Relaxed structures: HgF

In HgF, every Hg atom was replaced by Li, Cu, Ag or Au. Each began in the structure of HgF, and the atoms and the lattice relaxed within its symmetry.

LiF (I4/mmm), unstable to distortion according to a learned potential, relaxed in r2SCAN+D3(BJ) (VASP):
{"group": "I4/mmm", "cell": {"a": 2.705, "c": 10.449}, "sites": [["F", "4e", 0, 0, 0.3489], ["Li", "4e", 0, 0, 0.1587]]}

LiF (I4/mmm), unstable to distortion according to a learned potential, relaxed in rev-vdW-DF2 (VASP):
{"group": "I4/mmm", "cell": {"a": 2.748, "c": 10.973}, "sites": [["F", "4e", 0, 0, 0.3465], ["Li", "4e", 0, 0, 0.1601]]}

CuF (I4/mmm), spin-polarized, unstable to distortion according to a learned potential, relaxed in r2SCAN+D3(BJ) (VASP):
{"group": "I4/mmm", "cell": {"a": 3.006, "c": 10.13}, "sites": [["Cu", "4e", 0, 0, 0.1204], ["F", "4e", 0, 0, 0.351]]}

CuF (I4/mmm), spin-polarized, unstable to distortion according to a learned potential, relaxed in rev-vdW-DF2 (VASP):
{"group": "I4/mmm", "cell": {"a": 3.04, "c": 10.32}, "sites": [["Cu", "4e", 0, 0, 0.1202], ["F", "4e", 0, 0, 0.352]]}

AgF (I4/mmm), unstable to distortion according to a learned potential, relaxed in r2SCAN+D3(BJ) (VASP):
{"group": "I4/mmm", "cell": {"a": 3.346, "c": 10.793}, "sites": [["Ag", "4e", 0, 0, 0.1285], ["F", "4e", 0, 0, 0.3595]]}

AgF (I4/mmm), unstable to distortion according to a learned potential, relaxed in rev-vdW-DF2 (VASP):
{"group": "I4/mmm", "cell": {"a": 3.37, "c": 10.961}, "sites": [["Ag", "4e", 0, 0, 0.1277], ["F", "4e", 0, 0, 0.3583]]}

AuF (I4/mmm), unstable to distortion according to a learned potential, relaxed in r2SCAN+D3(BJ) (VASP) (doubtful):
{"group": "I4/mmm", "cell": {"a": 3.415, "c": 10.647}, "sites": [["Au", "4e", 0, 0, 0.1243], ["F", "4e", 0, 0, 0.3553]]}

AuF (I4/mmm), unstable to distortion according to a learned potential, relaxed in rev-vdW-DF2 (VASP):
{"group": "I4/mmm", "cell": {"a": 3.457, "c": 10.637}, "sites": [["Au", "4e", 0, 0, 0.1238], ["F", "4e", 0, 0, 0.3505]]}

AgF (I4/mmm), held on the lattice of HgF, relaxed in r2SCAN+D3(BJ) (VASP):
{"group": "I4/mmm", "cell": {"a": 3.61, "c": 11.074}, "sites": [["Ag", "4e", 0, 0, 0.1341], ["F", "4e", 0, 0, 0.3533]]}

AgF (I4/mmm), held on the lattice of HgF, relaxed in rev-vdW-DF2 (VASP):
{"group": "I4/mmm", "cell": {"a": 3.685, "c": 11.062}, "sites": [["Ag", "4e", 0, 0, 0.1343], ["F", "4e", 0, 0, 0.352]]}
